Relaxed structures: NbPt3S6Se2

Biaxial strain was applied to NbPt3S6Se2 in the (100) plane. Positive strain is tensile. Indices refer to the conventional cell of the ordered crystal (P2/m). The atoms and the rest of the lattice relaxed, so that the only stress is the imposed one.

NbPt3S6Se2 (P2/m), -1% biaxial strain in the (100) plane, relaxed in PBE+D3(BJ) (GPAW):
{"group": "P2/m", "cell": {"a": 5.231, "b": 3.531, "c": 12.066, "beta": 90.27}, "sites": [["Nb", "1b", 0, 0.5, 0], ["Pt", "1f", 0, 0.5, 0.5], ["Pt", "2m", 0.0092, 0, 0.7613], ["S", "2m", 0.2803, 0, 0.0789], ["S", "2n", 0.2219, 0.5, 0.3281], ["S", "2n", 0.2719, 0.5, 0.8353], ["Se", "2m", 0.2758, 0, 0.5869]]}

NbPt3S6Se2 (P2/m), -2% biaxial strain in the (100) plane, relaxed in PBE+D3(BJ) (GPAW):
{"group": "P2/m", "cell": {"a": 5.3, "b": 3.496, "c": 11.945, "beta": 90.22}, "sites": [["Nb", "1b", 0, 0.5, 0], ["Pt", "1f", 0, 0.5, 0.5], ["Pt", "2m", 0.0108, 0, 0.7638], ["S", "2m", 0.2825, 0, 0.0776], ["S", "2n", 0.2195, 0.5, 0.327], ["S", "2n", 0.2759, 0.5, 0.8361], ["Se", "2m", 0.2765, 0, 0.5871]]}

NbPt3S6Se2 (P2/m), -3% biaxial strain in the (100) plane, relaxed in PBE+D3(BJ) (GPAW):
{"group": "P2/m", "cell": {"a": 5.371, "b": 3.46, "c": 11.823, "beta": 90.18}, "sites": [["Nb", "1b", 0, 0.5, 0], ["Pt", "1f", 0, 0.5, 0.5], ["Pt", "2m", 0.012, 0, 0.7663], ["S", "2m", 0.2845, 0, 0.0765], ["S", "2n", 0.2173, 0.5, 0.3259], ["S", "2n", 0.2793, 0.5, 0.8368], ["Se", "2m", 0.277, 0, 0.5872]]}

NbPt3S6Se2 (P2/m), -3% biaxial strain in the (100) plane, other dimensions held, relaxed in PBE+D3(BJ) (GPAW):
{"group": "P2/m", "cell": {"a": 5.165, "b": 3.46, "c": 11.823, "beta": 90.29}, "sites": [["Nb", "1b", 0, 0.5, 0], ["Pt", "1f", 0, 0.5, 0.5], ["Pt", "2m", 0.0104, 0, 0.7666], ["S", "2m", 0.2953, 0, 0.0752], ["S", "2n", 0.2256, 0.5, 0.3263], ["S", "2n", 0.2868, 0.5, 0.8368], ["Se", "2m", 0.2872, 0, 0.5873]]}
